Relaxed structures: Cu4CdZnSn2S8

In Cu4CdZnSn2S8, one Sn atom in 4 (site 2 of 2) was replaced by V, Sb or Bi. All runs used one cell of 32 atoms, in which the atoms and the lattice relaxed.

Cu4CdZnSn2S8 (P-42m), relaxed in PBEsol (GPAW):
{"group": "P-42m", "cell": {"a": 5.457, "c": 10.82}, "sites": [["Cd", "1a", 0, 0, 0], ["Cu", "4m", 0, 0.5, 0.2559], ["S", "4n", 0.2548, 0.2548, 0.8569], ["S", "4n", 0.2574, 0.2574, 0.3683], ["Sn", "1c", 0, 0, 0.5], ["Sn", "1d", 0.5, 0.5, 0], ["Zn", "1b", 0.5, 0.5, 0.5]]}

V substituting for Sn (site 2 of 2) in Cu4CdZnSn2S8 (P-42m), 1 in 4, spin-polarized, relaxed in PBEsol (GPAW):
{"group": "I-4m2", "cell": {"a": 7.678, "c": 21.412}, "sites": [["Cd", "4e", 0, 0, 0.2541], ["Cu", "16j", 0.2435, 0.2467, 0.8803], ["S", "8i", 0, 0.2415, 0.9406], ["S", "8i", 0, 0.251, 0.1795], ["S", "8i", 0, 0.2584, 0.4341], ["S", "8i", 0, 0.2597, 0.6753], ["Sn", "2b", 0, 0, 0.5], ["Sn", "2c", 0, 0.5, 0.25], ["Sn", "2d", 0, 0.5, 0.75], ["V", "2a", 0, 0, 0], ["Zn", "4f", 0, 0.5, 0.5017]]}

Sb substituting for Sn (site 2 of 2) in Cu4CdZnSn2S8 (P-42m), 1 in 4, relaxed in PBEsol (GPAW):
{"group": "I-4m2", "cell": {"a": 7.744, "c": 21.634}, "sites": [["Cd", "4e", 0, 0, 0.2483], ["Cu", "16j", 0.2487, 0.2503, 0.6222], ["S", "8i", 0, 0.2529, 0.6797], ["S", "8i", 0, 0.2564, 0.1779], ["S", "8i", 0, 0.2568, 0.434], ["S", "8i", 0, 0.267, 0.9321], ["Sb", "2a", 0, 0, 0], ["Sn", "2b", 0, 0, 0.5], ["Sn", "2c", 0, 0.5, 0.25], ["Sn", "2d", 0, 0.5, 0.75], ["Zn", "4f", 0, 0.5, 0.0003]]}

Bi substituting for Sn (site 2 of 2) in Cu4CdZnSn2S8 (P-42m), 1 in 4, relaxed in PBEsol (GPAW):
{"group": "I-4m2", "cell": {"a": 7.758, "c": 21.711}, "sites": [["Bi", "2a", 0, 0, 0], ["Cd", "4e", 0, 0, 0.2461], ["Cu", "16j", 0.2467, 0.2487, 0.6229], ["S", "8i", 0, 0.2502, 0.6812], ["S", "8i", 0, 0.2569, 0.4344], ["S", "8i", 0, 0.2584, 0.1772], ["S", "8i", 0, 0.2741, 0.9294], ["Sn", "2b", 0, 0, 0.5], ["Sn", "2c", 0, 0.5, 0.25], ["Sn", "2d", 0, 0.5, 0.75], ["Zn", "4f", 0, 0.5, 0.5005]]}
